Relaxed structures: Ba2VO4

Biaxial strain was applied to Ba2VO4 in the (100) plane. Positive strain is tensile. Indices refer to the conventional cell of the ordered crystal (I4/mmm). The atoms and the rest of the lattice relaxed, so that the only stress is the imposed one.

Ba2VO4 (I4/mmm), +1% biaxial strain in the (100) plane, spin-polarized, relaxed in r2SCAN:
{"group": "Immm", "cell": {"a": 4.009, "b": 4.074, "c": 13.181}, "sites": [["Ba", "4i", 0, 0, 0.3606], ["O", "2b", 0, 0.5, 0.5], ["O", "2d", 0, 0.5, 0], ["O", "4i", 0, 0, 0.1429], ["V", "2a", 0, 0, 0]]}

Ba2VO4 (I4/mmm), +1% biaxial strain in the (100) plane, spin-polarized, relaxed in PBEsol:
{"group": "Immm", "cell": {"a": 3.876, "b": 3.943, "c": 13.365}, "sites": [["Ba", "4i", 0, 0, 0.3564], ["O", "2b", 0, 0.5, 0.5], ["O", "2d", 0, 0.5, 0], ["O", "4i", 0, 0, 0.1467], ["V", "2a", 0, 0, 0]]}

Ba2VO4 (I4/mmm), +1% biaxial strain in the (100) plane, spin-polarized, relaxed in HSE06:
{"group": "Immm", "cell": {"a": 3.999, "b": 4.063, "c": 13.149}, "sites": [["Ba", "4i", 0, 0, 0.3612], ["O", "2b", 0, 0.5, 0.5], ["O", "2d", 0, 0.5, 0], ["O", "4i", 0, 0, 0.1419], ["V", "2a", 0, 0, 0]]}

Ba2VO4 (I4/mmm), +2% biaxial strain in the (100) plane, spin-polarized, relaxed in r2SCAN:
{"group": "Immm", "cell": {"a": 3.988, "b": 4.114, "c": 13.312}, "sites": [["Ba", "4i", 0, 0, 0.3616], ["O", "2b", 0, 0.5, 0.5], ["O", "2d", 0, 0.5, 0], ["O", "4i", 0, 0, 0.1416], ["V", "2a", 0, 0, 0]]}

Ba2VO4 (I4/mmm), +2% biaxial strain in the (100) plane, spin-polarized, relaxed in PBEsol:
{"group": "Immm", "cell": {"a": 3.851, "b": 3.982, "c": 13.497}, "sites": [["Ba", "4i", 0, 0, 0.3573], ["O", "2b", 0, 0.5, 0.5], ["O", "2d", 0, 0.5, 0], ["O", "4i", 0, 0, 0.1456], ["V", "2a", 0, 0, 0]]}

Ba2VO4 (I4/mmm), +2% biaxial strain in the (100) plane, spin-polarized, relaxed in HSE06:
{"group": "Immm", "cell": {"a": 3.978, "b": 4.103, "c": 13.279}, "sites": [["Ba", "4i", 0, 0, 0.3622], ["O", "2b", 0, 0.5, 0.5], ["O", "2d", 0, 0.5, 0], ["O", "4i", 0, 0, 0.1406], ["V", "2a", 0, 0, 0]]}

Ba2VO4 (I4/mmm), +3% biaxial strain in the (100) plane, spin-polarized, relaxed in r2SCAN:
{"group": "Immm", "cell": {"a": 3.968, "b": 4.154, "c": 13.442}, "sites": [["Ba", "4i", 0, 0, 0.3627], ["O", "2b", 0, 0.5, 0.5], ["O", "2d", 0, 0.5, 0], ["O", "4i", 0, 0, 0.1403], ["V", "2a", 0, 0, 0]]}

Ba2VO4 (I4/mmm), +3% biaxial strain in the (100) plane, spin-polarized, relaxed in PBEsol:
{"group": "Immm", "cell": {"a": 3.83, "b": 4.021, "c": 13.63}, "sites": [["Ba", "4i", 0, 0, 0.3584], ["O", "2b", 0, 0.5, 0.5], ["O", "2d", 0, 0.5, 0], ["O", "4i", 0, 0, 0.1442], ["V", "2a", 0, 0, 0]]}

Ba2VO4 (I4/mmm), +3% biaxial strain in the (100) plane, spin-polarized, relaxed in HSE03:
{"group": "Immm", "cell": {"a": 3.962, "b": 4.145, "c": 13.413}, "sites": [["Ba", "4i", 0, 0, 0.3634], ["O", "2b", 0, 0.5, 0.5], ["O", "2d", 0, 0.5, 0], ["O", "4i", 0, 0, 0.1392], ["V", "2a", 0, 0, 0]]}

Ba2VO4 (I4/mmm), +3% biaxial strain in the (100) plane, spin-polarized, relaxed in HSE06:
{"group": "Immm", "cell": {"a": 3.961, "b": 4.143, "c": 13.409}, "sites": [["Ba", "4i", 0, 0, 0.3634], ["O", "2b", 0, 0.5, 0.5], ["O", "2d", 0, 0.5, 0], ["O", "4i", 0, 0, 0.1392], ["V", "2a", 0, 0, 0]]}

Ba2VO4 (I4/mmm), +3% biaxial strain in the (100) plane, other dimensions held, spin-polarized, relaxed in r2SCAN:
{"group": "Immm", "cell": {"a": 4.033, "b": 4.154, "c": 13.442}, "sites": [["Ba", "4i", 0, 0, 0.3636], ["O", "2b", 0, 0.5, 0.5], ["O", "2d", 0, 0.5, 0], ["O", "4i", 0, 0, 0.1397], ["V", "2a", 0, 0, 0]]}

Ba2VO4 (I4/mmm), +3% biaxial strain in the (100) plane, other dimensions held, spin-polarized, relaxed in PBEsol:
{"group": "Immm", "cell": {"a": 3.904, "b": 4.021, "c": 13.63}, "sites": [["Ba", "4i", 0, 0, 0.3597], ["O", "2b", 0, 0.5, 0.5], ["O", "2d", 0, 0.5, 0], ["O", "4i", 0, 0, 0.1433], ["V", "2a", 0, 0, 0]]}

Ba2VO4 (I4/mmm), +3% biaxial strain in the (100) plane, other dimensions held, spin-polarized, relaxed in HSE06:
{"group": "Immm", "cell": {"a": 4.022, "b": 4.143, "c": 13.409}, "sites": [["Ba", "4i", 0, 0, 0.3644], ["O", "2b", 0, 0.5, 0.5], ["O", "2d", 0, 0.5, 0], ["O", "4i", 0, 0, 0.1387], ["V", "2a", 0, 0, 0]]}
